Sn3Ge5Si6 (Cm)

The starting structure is that of Si (Fd-3m), with 3/14 of the Si replaced by Sn and 5/14 of the Si replaced by Ge in one ordered arrangement.

The geometry is from r2SCAN (VASP, 500 eV cutoff) under symmetry constraints. Single-point runs followed with SG4 (VASP). Values from PBEsol (Quantum ESPRESSO) and the machine-learned potential PET-MAD-S 1.6 follow a separate relaxation.

Computing times, on virtual CPUs of a shared AMD EPYC server
Method | k-points | One run
r2SCAN (VASP) | 8×8×3 | not given
PBEsol (Quantum ESPRESSO) | 8×8×3 | 15 min on 16 CPUs
SG4 (VASP) | 8×8×3 | not given
PET-MAD-S 1.6 | n/a | under 1 s on 1 CPU
One run is the wall time to compute the 14-atom cell from scratch, at fixed geometry with those k-points, plus any analysis of its bands, orbitals and charges, which differs between methods.

SG4 is a GGA for solids, built on the semiclassical atom's expansion to fourth order. SG4 typically makes a semiconductor's gap 1.2 eV too narrow. The density of states is a broadened average over interpolated bands, and can be 20% or more from the value at the Fermi level itself.

The crystal is monoclinic (Cm). Its primitive cell in POSCAR format:
Sn3Ge5Si6
1.0
6.7359 -2.028 -0.0157
6.7359 2.028 -0.0157
-1.253 0 12.1455
Si Ge Sn
6 5 3
Direct
0.0719 0.0719 0.8006
0.3059 0.3059 0.5423
0.7806 0.7806 0.6437
0.2242 0.2242 0.3598
0.6476 0.6476 0.0714
0.8934 0.8934 0.8084
0.615 0.615 0.7061
0.7433 0.7433 0.2519
0.4699 0.4699 0.0776
0.1833 0.1833 0.9704
0.3556 0.3556 0.9079
0.041 0.041 0.3917
0.494 0.494 0.5251
0.9244 0.9244 0.193

Property | r2SCAN | PBEsol | PET-MAD-S 1.6 | SG4
Band gap (eV) | 0.05 | 0.00 | n/a | 0.00
Formation energy (eV/atom) | 0.097 | 0.083 | 0.092 | n/a
Volume per atom (Å³) | 23.70 | 23.49 | 23.77 | n/a
Bulk modulus (GPa) | n/a | n/a | 66 | n/a
Density of states within 0.4 eV of E_F (states/eV per atom) | n/a | 0.12 | n/a | 0.11

At 0 K, PET-MAD-S 1.6 finds no imaginary vibration in a supercell of 56 atoms. In r2SCAN it is unstable against its elements.